Relaxed structures: Sr3Ti2SnO9

In Sr3Ti2SnO9, every Ti atom was replaced by Zr, Nb or Hf. Each began in the structure of Sr3Ti2SnO9, and the atoms and the lattice relaxed within its symmetry.

Sr3Hf2SnO9 (P4/mmm), unstable to distortion according to a learned potential, relaxed in PBEsol (VASP):
{"group": "P4/mmm", "cell": {"a": 4.092, "c": 12.214}, "sites": [["Hf", "2h", 0.5, 0.5, 0.3329], ["O", "1d", 0.5, 0.5, 0.5], ["O", "2f", 0, 0.5, 0], ["O", "2h", 0.5, 0.5, 0.1655], ["O", "4i", 0, 0.5, 0.3334], ["Sn", "1c", 0.5, 0.5, 0], ["Sr", "1b", 0, 0, 0.5], ["Sr", "2g", 0, 0, 0.1643]]}

Sr3Zr2SnO9 (P4/mmm), held on the lattice of Sr3Ti2SnO9, relaxed in PBEsol (VASP):
{"group": "P4/mmm", "cell": {"a": 3.959, "c": 11.838}, "sites": [["O", "1d", 0.5, 0.5, 0.5], ["O", "2f", 0, 0.5, 0], ["O", "2h", 0.5, 0.5, 0.164], ["O", "4i", 0, 0.5, 0.3331], ["Sn", "1c", 0.5, 0.5, 0], ["Sr", "1b", 0, 0, 0.5], ["Sr", "2g", 0, 0, 0.1639], ["Zr", "2h", 0.5, 0.5, 0.3319]]}
